Relaxed structures: LaNbO4

Biaxial strain was applied to LaNbO4 in the (010) plane. Positive strain is tensile. The atoms and the rest of the lattice relaxed, so that the only stress is the imposed one.

LaNbO4 (C2/c), -1% biaxial strain in the (010) plane, relaxed in PBEsol (Quantum ESPRESSO):
{"group": "C2/c", "cell": {"a": 7.176, "b": 11.534, "c": 5.106, "beta": 130.19}, "sites": [["La", "4e", 0, 0.369, 0.25], ["Nb", "4e", 0, 0.099, 0.75], ["O", "8f", 0.1483, 0.2037, 0.6598], ["O", "8f", 0.2357, 0.0309, 0.1968]]}

LaNbO4 (C2/c), -0.5% biaxial strain in the (010) plane, relaxed in PBEsol (Quantum ESPRESSO):
{"group": "C2/c", "cell": {"a": 7.212, "b": 11.479, "c": 5.132, "beta": 130.19}, "sites": [["La", "4e", 0, 0.3692, 0.25], ["Nb", "4e", 0, 0.0996, 0.75], ["O", "8f", 0.1486, 0.2042, 0.6602], ["O", "8f", 0.2354, 0.0312, 0.1949]]}

LaNbO4 (C2/c), +0.5% biaxial strain in the (010) plane, relaxed in PBEsol (Quantum ESPRESSO):
{"group": "C2/c", "cell": {"a": 7.284, "b": 11.375, "c": 5.184, "beta": 130.19}, "sites": [["La", "4e", 0, 0.3696, 0.25], ["Nb", "4e", 0, 0.1007, 0.75], ["O", "8f", 0.1488, 0.205, 0.6606], ["O", "8f", 0.2347, 0.0318, 0.1908]]}

LaNbO4 (C2/c), +1% biaxial strain in the (010) plane, relaxed in PBEsol (Quantum ESPRESSO):
{"group": "C2/c", "cell": {"a": 7.321, "b": 11.326, "c": 5.209, "beta": 130.19}, "sites": [["La", "4e", 0, 0.3698, 0.25], ["Nb", "4e", 0, 0.1013, 0.75], ["O", "8f", 0.1487, 0.2054, 0.6606], ["O", "8f", 0.2345, 0.0321, 0.1886]]}

LaNbO4 (C2/c), +1% biaxial strain in the (010) plane, other dimensions held, relaxed in PBEsol (Quantum ESPRESSO):
{"group": "C2/c", "cell": {"a": 7.321, "b": 11.426, "c": 5.209, "beta": 130.19}, "sites": [["La", "4e", 0, 0.3699, 0.25], ["Nb", "4e", 0, 0.1012, 0.75], ["O", "8f", 0.148, 0.2043, 0.6591], ["O", "8f", 0.2353, 0.0323, 0.1877]]}
